TaNbS4 (P1)

TaNbS4 was modelled from TaS2 (R3m) by replacing 50% of the Ta by Nb in an ordered pattern, then rearranging the Nb and Ta atoms into a pattern of space group P1.

r2SCAN+D3(BJ): meta-GGA DFT (VASP), gave the structure
rev-vdW-DF2: plane-wave DFT (VASP), relaxed for itself

Computing times, on virtual CPUs of a shared Intel Xeon server
Method | k-points | One run
r2SCAN+D3(BJ) (VASP) | 5×4×4 | not given
r2SCAN+D3(BJ) (GPAW) | 5×4×4 | 15 min on 8 CPUs
rev-vdW-DF2 (VASP) | 5×4×4 | not given
One run is the wall time to compute the 24-atom cell from scratch, at fixed geometry with those k-points, plus any analysis of its bands, orbitals and charges, which differs between methods.

The formation energy's elemental references include the S8 molecule. The density of states is a broadened average over interpolated bands, and can be 20% or more from the value at the Fermi level itself.

The crystal is triclinic (P1). Its primitive cell in fractional coordinates:
a, b, c = 7.192, 8.799, 8.807 Å; α, β, γ = 98.14°, 110.5°, 110.52°
S 0.7468 0.2504 0.2495
S 0.7495 0.5007 0.9997
S 0.7504 0.7494 0.7528
S 0.7536 0.9997 0.4993
S 0.7423 0.1222 0.8712
S 0.7438 0.3726 0.622
S 0.7463 0.6251 0.3735
S 0.7483 0.8716 0.1255
S 0.2594 0.7963 0.5444
S 0.2575 0.0416 0.2953
S 0.2635 0.2963 0.0449
S 0.2618 0.5455 0.7947
S 0.2555 0.918 0.9209
S 0.2521 0.1662 0.6655
S 0.2587 0.4212 0.42
S 0.2558 0.6697 0.1684
Nb 0.0026 0.0096 0.0031
Nb 0.0024 0.2545 0.7552
Nb 0.0025 0.5019 0.5045
Nb 0.0023 0.3699 0.122
Ta 0.0023 0.7488 0.2522
Ta 0.0023 0.6199 0.8718
Ta 0.0023 0.872 0.627
Ta 0.0022 0.1296 0.3693

Method | Formation energy (eV/atom) | Volume per atom (Å³) | Density of states within 0.4 eV of E_F (states/eV per atom)
r2SCAN+D3(BJ) | −1.268 | 19.42 | 0.60
rev-vdW-DF2 | −1.207 | 19.27 | 0.67

It has no band gap in r2SCAN+D3(BJ), and the states at the Fermi level are mainly Nb d and Ta d.

A sample of this composition has been made, with a cell that fits R3m (Hotje et al., 2005).